Relaxed structures: MnGe

Films of MnGe were cut with (10-10) or (10-11) faces. Each has the bulk's composition, and bare surfaces. The in-plane lattice was held at the bulk's, and all atoms relaxed.

The (10-11) surface of MnGe (P6/mmm), 10.8 Å film, spin-polarized, relaxed in r2SCAN:
22
Lattice="6.5167 0.0119 0 -1.9841 4.6703 0 0 0 23.777" pbc="T T F"
Ge 1.147 3.244 6.503
Mn 4.518 0.563 7.278
Mn 3.541 2.861 7.278
Ge -0.621 2.493 8.239
Ge 2.557 1.087 8.87
Mn 1.595 3.434 8.975
Ge 3.87 4.401 9.305
Mn 0.517 1.606 10.374
Mn -0.469 3.928 10.374
Ge 1.776 3.511 11.443
Ge 5.066 2.152 11.889
Mn 4.074 4.488 11.889
Ge 1.841 0.782 12.334
Mn 4.085 0.365 13.403
Mn 3.099 2.687 13.403
Ge 4.279 4.574 14.472
Mn 2.021 0.858 14.802
Ge 1.059 3.206 14.907
Ge 4.237 1.8 15.538
Mn 0.075 1.432 16.499
Mn -0.902 3.73 16.499
Ge 2.47 1.049 17.274

The (10-11) surface of MnGe (P6/mmm), 10.8 Å film, spin-polarized, relaxed in PBEsol:
22
Lattice="6.4089 0 0 -1.9598 4.613 0 0 0 23.777" pbc="T T F"
Ge 1.254 3.256 6.564
Mn 4.403 0.535 7.548
Mn 3.442 2.798 7.548
Ge -0.648 2.447 8.378
Ge 2.45 1.041 9
Mn 1.541 3.378 8.965
Ge 3.778 4.328 9.449
Mn 0.521 1.605 10.42
Mn -0.443 3.874 10.42
Ge 1.77 3.475 11.425
Ge 4.979 2.115 11.889
Mn 3.999 4.422 11.889
Ge 1.778 0.756 12.352
Mn 3.992 0.356 13.357
Mn 3.028 2.626 13.357
Ge 4.219 4.515 14.328
Mn 2.007 0.853 14.812
Ge 1.099 3.19 14.777
Ge 4.197 1.783 15.399
Mn 0.107 1.432 16.229
Mn -0.855 3.696 16.229
Ge 2.294 0.975 17.213
